Relaxed structures: CoAg3Cu2

Hydrostatic pressure was applied to CoAg3Cu2. The atoms and the lattice relaxed at each pressure.

CoAg3Cu2 (P4mm), at 1.5 GPa, spin-polarized, relaxed in PBE (VASP):
{"group": "P4mm", "cell": {"a": 2.795, "c": 11.185}, "sites": [["Ag", "1a", 0, 0, 0.3336], ["Ag", "1b", 0.5, 0.5, 0.1384], ["Ag", "1b", 0.5, 0.5, 0.5288], ["Co", "1a", 0, 0, 0.6975], ["Cu", "1a", 0, 0, 0.9697], ["Cu", "1b", 0.5, 0.5, 0.832]]}

CoAg3Cu2 (P4mm), at 3 GPa, spin-polarized, relaxed in PBE (VASP):
{"group": "P4mm", "cell": {"a": 2.783, "c": 11.143}, "sites": [["Ag", "1a", 0, 0, 0.3336], ["Ag", "1b", 0.5, 0.5, 0.1386], ["Ag", "1b", 0.5, 0.5, 0.5285], ["Co", "1a", 0, 0, 0.6972], ["Cu", "1a", 0, 0, 0.97], ["Cu", "1b", 0.5, 0.5, 0.8321]]}

CoAg3Cu2 (P4mm), at 4.5 GPa, spin-polarized, relaxed in PBE (VASP) (doubtful):
{"group": "P4mm", "cell": {"a": 2.773, "c": 11.103}, "sites": [["Ag", "1a", 0, 0, 0.3336], ["Ag", "1b", 0.5, 0.5, 0.1389], ["Ag", "1b", 0.5, 0.5, 0.5282], ["Co", "1a", 0, 0, 0.6969], ["Cu", "1a", 0, 0, 0.9703], ["Cu", "1b", 0.5, 0.5, 0.8322]]}
